Monoclinic La8Pt2Se2TeS3 from first principles

La8Pt2Se2TeS3 was derived from La4PtSeS2 (P2/m) by rearranging the S and Se atoms into a pattern of space group Imma, then replacing 25% of the S by Te in an ordered pattern.

How was it computed?
We optimised the atoms and lattice with plane-wave r2SCAN in our DFT code, keeping the symmetry. We then ran the hybrid HSE06 (our DFT code) on the result. For comparison we relaxed it with PBEsol (our DFT code).

Computing times, on virtual CPUs of a shared AMD EPYC server
Method | k-points | One run
r2SCAN (our DFT code) | 5×5×5 | 2.1 min on 2 CPUs
r2SCAN (VASP) | 5×5×5 | not given
PBEsol (our DFT code) | 5×5×5 | 2.5 min on 1 CPU
HSE06 (our DFT code) | 5×5×5 | 85 s on 16 CPUs
One run is the wall time to compute the 16-atom cell from scratch, at fixed geometry with those k-points, plus any analysis of its bands, orbitals and charges, which differs between methods.

The formation energy's elemental references include the S8 molecule. HSE06 tends to make a metal's bands too wide and its moments too large, so a GGA is often nearer to measurement. The density of states is a broadened average over interpolated bands, and can be 20% or more from the value at the Fermi level itself.

What does the calculation predict?
Method | Formation energy (eV/atom) | Volume per atom (Å³) | Density of states within 0.4 eV of E_F (states/eV per atom)
r2SCAN | −1.975 | 28.16 | 0.67
HSE06 | n/a | n/a | 0.53
PBEsol | −1.746 | 26.85 | 0.66

It has no band gap in r2SCAN. It has none in HSE06 either.

What is known of its stability?
At 0 K, the machine-learned potential PET-MAD-S 1.6 finds no imaginary vibration at the zone centre. Its r2SCAN energy of mixing from La4PtSeS2 and La4PtSeTe2 in the Imma structure is +19 meV/atom.

Where are the atoms?
The crystal is monoclinic (C2/m). Its primitive cell in fractional coordinates:
a, b, c = 8.47, 8.655, 8.609 Å; α, β, γ = 119.95°, 119.47°, 60.7°
Te 0.5 0.5 0
Se 0 0.5 0
Se 0.5 0 0.5
S 0 0.5 0.5
S 0.5 0.5 0.5
S 0 0 0.5
La 0.2337 0.2451 0.7333
La 0.7545 0.2451 0.7333
La 0.7663 0.7549 0.2667
La 0.2455 0.7549 0.2667
La 0.7577 0.233 0.2485
La 0.2507 0.2382 0.2395
La 0.7493 0.7618 0.7605
La 0.2423 0.767 0.7515
Pt 0 0 0
Pt 0.5 0 0